Orthorhombic GdMnCu4Pb from first principles

The starting structure is that of ErCu5Sn (Pnma), with Er replaced by Gd, Sn replaced by Pb, and the Cu on one of its sites replaced by Mn.

VASP relaxed the atoms and the lattice in PBE+U, with PBE PAW potentials (Mn_pv, Cu, Gd, Pb_d), a 520 eV cutoff, Gaussian smearing of 0.1 eV, U = 6 eV on Gd f and 3×5×3 k-points along the computed cell's own vectors. The spins are collinear and spin–orbit coupling is left out, so no moment has an orbital part. An atom's moment is the part within a sphere round it, so the atoms' moments needn't add up to the cell's. In a test, such moments on V to Ni lay typically 0.2 to 0.4 μB from measured ordered moments. In a test, a search of spin orders like the one below ended with antiparallel spins for three in four known antiferromagnets, and with parallel ones for seven in eight ferromagnets.

Computing times, on virtual CPUs of a shared server
Method | k-points | Work | Runs | Total CPU time
PBE+U (VASP) | 3×5×3 | 1 cell of 28 atoms, relaxed | 6 | 28 h
A total includes any relaxation, mostly from another method's geometry, and further runs for band edges, spin states, other properties or references, whose cells and meshes can differ.

The PBE+U formation energy is against the pure elements, each relaxed by the same method, and has no fitted corrections. In a test on known compounds, such values lay typically 0.05 eV per atom from measured enthalpies, and over 0.18 in one case of ten. It doesn't show whether the crystal is stable against other compounds.

The crystal is orthorhombic, Pnma (No. 62), with a = 8.607 Å, b = 5.043 Å, c = 10.929 Å. These and the sites are of the conventional cell, and the computed one has 28 atoms.

Element | Site | Position | Spin moment in PBE+U (μB)
Mn | 4c | 0.0409, 1/4, 0.1098 | −3.58
Cu | 4c | 0.3067, 1/4, 0.2307 | −0.05
Cu | 8d | 0.0679, 0.0018, 0.3160 | −0.02
Cu | 4c | 0.4243, 1/4, 0.0176 | 0.00
Gd | 4c | 0.2391, 1/4, 0.5691 | 6.97
Pb | 4c | 0.1378, 1/4, 0.8676 | 0.02

Property | Method and value
Net spin moment of the 28-atom cell | PBE+U gives 14.27 μB
Formation energy | PBE+U gives −0.035 eV/atom
Volume | PBE+U gives 16.94 Å³ per atom

In PBE+U the state given has antiparallel spins that don't cancel, and no gap or one of under 0.1 eV. Its spins started with sizes of 4 μB on Mn and 7 μB on Gd. The crystal was first relaxed from a start with the spin of Gd opposed to those of the 3d metals, and two other patterns of signs were then tried at that geometry. The first state is the one given. The nearest other had parallel spins, with a net moment of 43.64 μB for this cell, and lay 32 meV per atom of Gd or Mn above it. An order that wasn't tried may lie lower. The relaxation kept the symmetry of the atoms and their starting spins. Any distortions of under 0.02 Å were then averaged out.